Orthorhombic TaTiRu10 from first principles

TaTiRu10 was built from TiIr5 (Cmmm) by making a 1 + 1 superlattice of Ti and Ta (100) planes, then replacing Ir by Ru.

How was it computed?
VASP relaxed the cell in r2SCAN, with PBE PAW potentials (Ti_sv, Ru_pv, Ta_pv), a 450 eV cutoff, Gaussian smearing of 0.1 eV. A copy was also relaxed with the machine-learned potential SevenNet-0.

Computing times, on virtual CPUs of a shared Intel Xeon server
Method | k-points | One run
r2SCAN (VASP) | 8×8×3 | 3 min on 12 CPUs
r2SCAN-L (VASP) | 8×8×3 | 2.3 min on 8 CPUs
SevenNet-0 | n/a | under 1 s on 1 CPU
One run is the wall time to compute the 12-atom cell from scratch, at fixed geometry with those k-points, plus any analysis of its bands, orbitals and charges, which differs between methods.

The density of states is a broadened average over interpolated bands, and can be 20% or more from the value at the Fermi level itself.

Where are the atoms?
The crystal is orthorhombic (Pmmm). Its primitive cell in POSCAR format:
TaTiRu10
1.0
-3.8138 0 0
0 -3.7941 0
0 0 11.761
Ta Ti Ru
1 1 10
Direct
0 0 0
0.5 0 0.5
0 0.5 0.5
0.5 0.5 0
0 0 0.3262
0.5 0 0.8236
0 0 0.6738
0.5 0 0.1764
0 0.5 0.1739
0.5 0.5 0.6721
0 0.5 0.8261
0.5 0.5 0.3279

What does the calculation predict?
Property | Method and value
Formation energy (eV/atom) | r2SCAN gives −0.109, SevenNet-0 gives −0.129
Volume per atom (Å³) | r2SCAN gives 14.18, SevenNet-0 gives 14.55
Density of states within 0.4 eV of E_F (states/eV per atom) | r2SCAN gives 0.97

It has no band gap in r2SCAN, and the states at the Fermi level are mainly Ru d.

What is known of its stability?
At 0 K, SevenNet-0 finds it unstable, with imaginary vibration at the zone centre (down to 66i cm⁻¹).